BaOsPtO6 (P-31c)

This crystal was derived from BaRuPtO6 (P312) by rearranging the Ru and Pt atoms into a pattern of space group P-31c, then replacing Ru by Os.

Structure relaxed by r2SCAN in the program VASP. Relaxed separately: PBEsol (VASP) and the machine-learned potential MACE-MPA-0.

Computing times, on virtual CPUs of a shared AMD EPYC server
Method | k-points | One run
r2SCAN (VASP) | 7×7×3 | not given
r2SCAN (GPAW) | 7×7×3 | 47 min on 8 CPUs
PBEsol (VASP) | 7×7×3 | not given
r2SCAN-L (VASP) | 7×7×3 | not given
HSE06 (VASP) | 4×4×2 | not given
MACE-MPA-0 | n/a | under 1 s on 1 CPU
One run is the wall time to compute the 18-atom cell from scratch, at fixed geometry with those k-points, plus any analysis of its bands, orbitals and charges, which differs between methods.

r2SCAN tends to overstate a metal's moments. r2SCAN often misses the gap of magnetic compounds like this one. The density of states is a broadened average over interpolated bands, and can be 20% or more from the value at the Fermi level itself. Bulk BaOsPtO6 was computed with parallel spins. At its relaxed geometry under PBEsol, one antiparallel start ends within 15 meV per magnetic atom, so the true order is left open. A review of the runs doubts the density of states, as the average over energy may be far from the value at the Fermi level itself, and can even change the other way.

data_BaOsPtO6
_symmetry_space_group_name_H-M 'P-31c'
_symmetry_Int_Tables_number 163
_cell_length_a 5.313
_cell_length_b 5.313
_cell_length_c 11.286
_cell_angle_alpha 90
_cell_angle_beta 90
_cell_angle_gamma 120
loop_
_atom_site_label
_atom_site_fract_x
_atom_site_fract_y
_atom_site_fract_z
O1 0.3858 0.0089 0.155
Os1 0.6667 0.3333 0.25
Pt1 0.3333 0.6667 0.25
Ba1 0 0 0

Property | Method and value
Formation energy (eV/atom) | r2SCAN gives −1.450, PBEsol gives −1.371
Spin moment per atom (μB) | r2SCAN gives 0.22, PBEsol gives 0.22
Volume per atom (Å³) | r2SCAN gives 15.33, PBEsol gives 15.07, MACE-MPA-0 gives 15.89
Bulk modulus (GPa) | MACE-MPA-0 gives 93
Density of states within 0.4 eV of E_F (states/eV per atom) | r2SCAN gives 0.30, PBEsol gives 0.44

It has no band gap in r2SCAN, and the states at the Fermi level are mainly Os d and O p.

At 0 K, MACE-MPA-0 finds no imaginary vibration in a supercell of 72 atoms.